Relaxed structures from a DFT study of interstitial Cl in AlN (P63mc)

They can include metastable forms, forms that only their symmetry keeps from distorting, and reference structures, such as a clean host or a free molecule. Many lattices were held, and may come from another functional.

A supercell with the defect (36 Al, 1 Cl and 36 N atoms, charge +1), relaxed in r2SCAN:
73
Lattice="9.3154 0 0 4.6577 8.0673 0 0 0 9.952" pbc="T T T"
Al 4.647 4.488 0.014
Al 9.319 7.169 0.011
Cl 9.804 1.511 1.04
N 3.125 1.767 1.94
N 6.229 1.781 1.901
N 4.651 4.482 1.903
N 7.78 4.466 1.9
N 10.84 4.45 1.912
N 6.24 7.161 1.94
N 9.328 7.161 1.904
N 12.431 7.206 1.912
Al 4.681 0.885 2.483
Al 3.11 3.577 2.489
Al 6.21 3.585 2.477
Al 4.668 6.275 2.489
Al 7.785 6.26 2.483
Al 10.88 6.267 2.47
N 9.218 1.845 2.594
Al 1.709 0.806 2.726
Al 7.643 0.848 2.67
Al 9.297 3.713 2.67
N 4.666 0.888 4.376
N 3.112 3.589 4.383
N 6.205 3.592 4.374
N 4.661 6.272 4.383
N 7.778 6.276 4.376
N 10.872 6.276 4.365
N 1.603 0.871 4.58
N 7.718 0.876 4.555
N 9.314 3.64 4.554
Al 3.166 1.819 5.004
Al 6.16 1.82 4.998
Al 9.31 1.796 4.99
Al 4.655 4.484 4.983
Al 7.715 4.512 4.998
Al 10.911 4.512 4.996
Al 6.219 7.105 5.004
Al 12.416 7.119 4.996
Al 9.324 7.167 4.981
N 3.148 1.823 6.867
N 6.142 1.827 6.861
N 4.646 4.485 6.885
N 7.696 4.519 6.861
N 10.912 4.513 6.865
N 6.203 7.113 6.867
N 12.413 7.112 6.864
N 9.313 7.169 6.89
N 9.292 1.803 6.981
Al 1.648 0.841 7.285
Al 7.623 0.828 7.306
Al 9.304 3.74 7.306
Al 4.649 0.898 7.496
Al 3.112 3.595 7.49
Al 6.186 3.6 7.487
Al 4.653 6.263 7.49
Al 7.757 6.281 7.495
Al 10.867 6.275 7.501
Al 9.249 1.831 8.96
N 1.62 0.861 9.16
N 7.681 0.875 9.189
N 9.296 3.673 9.189
N 4.658 0.897 9.386
N 3.094 3.581 9.388
N 6.205 3.592 9.382
N 4.658 6.292 9.388
N 7.765 6.279 9.386
N 10.876 6.273 9.393
Al 3.103 1.783 9.949
Al 6.221 1.789 9.938
Al 7.772 4.475 9.938
Al 10.836 4.464 9.943
Al 6.218 7.179 9.948
Al 12.42 7.208 9.943

A supercell with the defect (96 Al, 1 Cl and 96 N atoms, charge +1), relaxed in r2SCAN:
193
Lattice="12.4205 0 0 6.2102 10.7565 0 0 0 14.928" pbc="T T T"
Al 6.211 1.795 0.008
Al 4.647 4.48 0.009
Al 7.759 4.484 0.005
Al 6.206 7.181 0.009
Al 9.314 7.169 0.007
Al 12.421 7.167 0.005
Al 15.526 7.171 0.008
Al 10.874 9.856 0.011
Al 13.976 9.862 0.005
Cl 12.916 1.509 1.029
N 3.138 1.767 1.936
N 6.221 1.794 1.905
N 9.32 1.786 1.896
N 4.646 4.476 1.909
N 7.766 4.479 1.906
N 10.875 4.48 1.896
N 13.946 4.452 1.908
N 6.209 7.183 1.909
N 9.319 7.16 1.905
N 12.425 7.161 1.907
N 15.529 7.168 1.905
N 7.8 9.843 1.936
N 10.881 9.852 1.913
N 13.983 9.86 1.907
N 17.09 9.897 1.908
Al 4.696 0.887 2.51
Al 7.759 0.897 2.493
Al 3.103 3.571 2.513
Al 6.209 3.587 2.493
Al 9.319 3.583 2.501
Al 4.661 6.273 2.493
Al 7.761 6.275 2.493
Al 10.866 6.278 2.493
Al 13.982 6.27 2.492
Al 9.342 8.935 2.51
Al 6.221 8.973 2.513
Al 12.435 8.956 2.495
Al 15.534 8.959 2.492
N 12.314 1.853 2.562
Al 1.72 0.799 2.716
Al 10.739 0.851 2.665
Al 12.395 3.719 2.664
N 4.67 0.893 4.41
N 7.767 0.899 4.395
N 3.101 3.579 4.417
N 6.211 3.585 4.39
N 9.321 3.583 4.408
N 4.661 6.274 4.39
N 7.764 6.276 4.39
N 10.868 6.271 4.395
N 13.981 6.269 4.393
N 6.215 8.972 4.417
N 9.325 8.956 4.409
N 12.429 8.959 4.391
N 15.534 8.961 4.393
N 1.609 0.865 4.549
N 10.822 0.874 4.529
N 12.417 3.638 4.529
Al 6.217 1.795 4.986
Al 9.288 1.802 5.045
Al 12.424 1.791 5.01
Al 4.663 4.484 4.983
Al 7.758 4.485 4.98
Al 10.846 4.501 5.045
Al 13.992 4.499 5.042
Al 6.211 7.165 4.983
Al 9.317 7.164 4.986
Al 12.425 7.168 4.981
Al 15.53 7.169 4.98
Al 17.073 9.835 5.042
Al 10.88 9.853 4.991
Al 13.978 9.858 4.981
Al 3.147 1.799 5.055
Al 7.778 9.821 5.055
N 3.119 1.797 6.937
N 6.211 1.796 6.88
N 9.302 1.799 6.929
N 12.421 1.792 6.921
N 4.663 4.485 6.878
N 7.755 4.486 6.875
N 10.855 4.49 6.929
N 13.982 4.489 6.928
N 6.209 7.164 6.878
N 9.313 7.167 6.88
N 12.421 7.171 6.877
N 15.527 7.169 6.876
N 7.766 9.845 6.937
N 17.076 9.848 6.928
N 10.873 9.856 6.884
N 13.972 9.858 6.877
Al 1.554 0.896 7.49
Al 4.675 0.888 7.479
Al 7.749 0.889 7.477
Al 10.864 0.896 7.485
Al 3.122 3.598 7.483
Al 6.209 3.588 7.471
Al 9.295 3.597 7.482
Al 12.419 3.589 7.485
Al 4.658 6.275 7.471
Al 7.761 6.274 7.471
Al 10.868 6.291 7.477
Al 13.975 6.29 7.476
Al 6.208 8.943 7.484
Al 9.331 8.953 7.479
Al 12.424 8.962 7.472
Al 15.513 8.955 7.476
N 1.547 0.9 9.414
N 4.67 0.888 9.366
N 7.745 0.887 9.364
N 10.862 0.898 9.406
N 3.119 3.598 9.364
N 6.207 3.587 9.37
N 9.294 3.599 9.362
N 12.416 3.591 9.406
N 4.655 6.277 9.37
N 7.76 6.278 9.37
N 10.867 6.296 9.363
N 13.971 6.293 9.364
N 6.207 8.946 9.365
N 9.33 8.958 9.366
N 12.421 8.964 9.37
N 15.509 8.958 9.364
Al 3.135 1.808 9.917
Al 9.278 1.808 9.916
Al 10.836 4.507 9.916
Al 13.996 4.504 9.92
Al 7.765 9.827 9.917
Al 17.07 9.829 9.92
Al 6.207 1.795 9.96
Al 12.41 1.799 9.961
Al 4.663 4.489 9.965
Al 7.748 4.49 9.963
Al 6.207 7.163 9.965
Al 9.311 7.172 9.96
Al 12.419 7.178 9.961
Al 15.524 7.172 9.961
Al 10.873 9.857 9.96
Al 13.966 9.858 9.961
N 3.148 1.814 11.8
N 9.252 1.818 11.798
N 10.814 4.523 11.798
N 14.01 4.516 11.805
N 7.765 9.811 11.8
N 17.066 9.81 11.806
N 6.202 1.8 11.857
N 12.399 1.804 11.947
N 4.658 4.488 11.862
N 7.746 4.491 11.859
N 6.205 7.167 11.862
N 9.304 7.173 11.857
N 12.418 7.171 11.861
N 15.526 7.17 11.859
N 10.866 9.861 11.86
N 13.971 9.861 11.861
Al 1.66 0.834 12.261
Al 10.719 0.824 12.287
Al 12.409 3.751 12.287
Al 4.669 0.898 12.443
Al 7.737 0.9 12.444
Al 3.11 3.591 12.433
Al 9.295 3.597 12.426
Al 10.852 6.296 12.444
Al 13.981 6.291 12.448
Al 15.516 8.949 12.448
Al 6.208 8.957 12.433
Al 9.32 8.953 12.443
Al 6.204 3.59 12.452
Al 4.657 6.275 12.453
Al 7.755 6.278 12.452
Al 12.419 8.964 12.452
Al 12.36 1.828 13.931
N 1.629 0.853 14.124
N 10.784 0.875 14.163
N 12.398 3.671 14.162
N 4.664 0.894 14.345
N 7.757 0.899 14.342
N 3.089 3.574 14.342
N 9.314 3.587 14.331
N 10.863 6.28 14.342
N 13.976 6.269 14.349
N 6.213 8.985 14.341
N 9.321 8.96 14.344
N 12.425 8.961 14.349
N 15.533 8.965 14.349
N 6.204 3.588 14.351
N 4.657 6.276 14.351
N 7.758 6.28 14.351
Al 3.113 1.781 14.919
Al 9.317 1.792 14.909
Al 10.87 4.481 14.909
Al 13.945 4.464 14.915
Al 7.777 9.86 14.919
Al 17.079 9.894 14.915

A supercell with the defect (36 Al, 1 Cl and 36 N atoms, charge +1), relaxed in HSE06 with r2SCAN's correction to the forces for the k-mesh:
73
Lattice="9.3133 0 0 4.6567 8.0656 0 0 0 9.9491" pbc="T T T"
Al 4.646 4.488 0.013
Al 9.317 7.168 0.01
Cl 9.803 1.51 1.048
N 3.124 1.766 1.94
N 6.227 1.781 1.9
N 10.837 4.449 1.911
N 4.649 4.482 1.903
N 7.777 4.465 1.9
N 6.238 7.16 1.94
N 9.325 7.159 1.903
N 12.428 7.205 1.911
Al 4.681 0.885 2.481
Al 3.108 3.576 2.488
Al 6.208 3.585 2.476
Al 4.666 6.274 2.488
Al 7.783 6.257 2.481
Al 10.877 6.266 2.468
N 9.217 1.844 2.572
Al 1.72 0.799 2.732
Al 7.64 0.848 2.669
Al 9.294 3.712 2.669
N 4.666 0.888 4.374
N 3.111 3.589 4.381
N 6.204 3.592 4.372
N 4.66 6.271 4.381
N 7.776 6.275 4.374
N 10.87 6.275 4.363
N 1.603 0.871 4.58
N 7.718 0.877 4.551
N 9.312 3.637 4.551
Al 3.167 1.82 5.004
Al 6.159 1.82 4.996
Al 9.309 1.795 4.99
Al 4.654 4.483 4.982
Al 7.713 4.511 4.996
Al 10.909 4.511 4.994
Al 6.217 7.102 5.004
Al 12.414 7.118 4.994
Al 9.321 7.165 4.979
N 3.148 1.823 6.865
N 6.141 1.826 6.86
N 4.645 4.484 6.883
N 7.695 4.517 6.86
N 10.909 4.512 6.862
N 6.201 7.111 6.865
N 12.409 7.111 6.862
N 9.311 7.167 6.888
N 9.29 1.802 6.979
Al 1.65 0.84 7.287
Al 7.622 0.828 7.305
Al 9.303 3.739 7.305
Al 4.648 0.897 7.494
Al 3.112 3.594 7.488
Al 6.184 3.599 7.485
Al 4.652 6.262 7.488
Al 7.756 6.28 7.494
Al 10.865 6.273 7.499
Al 9.248 1.831 8.959
N 1.616 0.864 9.157
N 7.679 0.876 9.189
N 9.293 3.671 9.188
N 4.656 0.898 9.384
N 3.093 3.581 9.386
N 6.203 3.592 9.379
N 4.658 6.291 9.386
N 7.762 6.279 9.384
N 10.874 6.272 9.39
Al 3.098 1.781 9.944
Al 6.218 1.789 9.935
Al 7.769 4.475 9.935
Al 10.833 4.462 9.94
Al 6.216 7.182 9.944
Al 12.418 7.207 9.94

A supercell with the defect (36 Al, 1 Cl and 36 N atoms, charge +1), relaxed in PBEsol with r2SCAN's correction to the forces for the k-mesh:
73
Lattice="9.3391 0 0 4.6695 8.0879 0 0 0 9.9644" pbc="T T T"
Al 4.658 4.501 0.014
Al 9.343 7.187 0.011
Cl 9.844 1.506 1.031
N 3.13 1.769 1.945
N 6.248 1.785 1.902
N 4.663 4.493 1.907
N 7.801 4.474 1.902
N 10.867 4.46 1.913
N 6.256 7.182 1.945
N 9.352 7.178 1.907
N 12.464 7.224 1.914
Al 4.695 0.886 2.483
Al 3.117 3.584 2.489
Al 6.226 3.594 2.477
Al 4.68 6.291 2.489
Al 7.806 6.274 2.483
Al 10.909 6.282 2.469
N 9.257 1.84 2.601
Al 1.718 0.804 2.748
Al 7.667 0.85 2.673
Al 9.323 3.717 2.673
N 4.678 0.889 4.38
N 3.121 3.598 4.387
N 6.22 3.602 4.377
N 4.674 6.288 4.387
N 7.799 6.294 4.38
N 10.9 6.292 4.368
N 1.61 0.872 4.607
N 7.737 0.878 4.565
N 9.338 3.65 4.565
Al 3.18 1.826 5.014
Al 6.174 1.826 5.001
Al 9.333 1.801 4.992
Al 4.667 4.495 4.989
Al 7.732 4.525 5.001
Al 10.942 4.525 4.999
Al 6.235 7.117 5.014
Al 12.448 7.134 5
Al 9.348 7.185 4.986
N 3.157 1.83 6.881
N 6.152 1.835 6.87
N 4.656 4.497 6.895
N 7.71 4.533 6.87
N 10.943 4.526 6.873
N 6.216 7.128 6.881
N 12.444 7.126 6.873
N 9.336 7.187 6.9
N 9.311 1.809 6.985
Al 1.648 0.846 7.282
Al 7.639 0.829 7.304
Al 9.327 3.753 7.303
Al 4.66 0.9 7.508
Al 3.12 3.605 7.503
Al 6.2 3.61 7.498
Al 4.664 6.279 7.503
Al 7.777 6.298 7.508
Al 10.894 6.291 7.512
Al 9.265 1.841 8.963
N 1.618 0.868 9.169
N 7.698 0.877 9.198
N 9.319 3.686 9.196
N 4.668 0.901 9.402
N 3.101 3.591 9.404
N 6.22 3.602 9.396
N 4.67 6.309 9.404
N 7.784 6.297 9.402
N 10.905 6.289 9.408
Al 7.792 4.487 9.95
Al 3.106 1.787 9.963
Al 6.237 1.794 9.95
Al 10.861 4.474 9.955
Al 6.232 7.202 9.963
Al 12.452 7.229 9.955
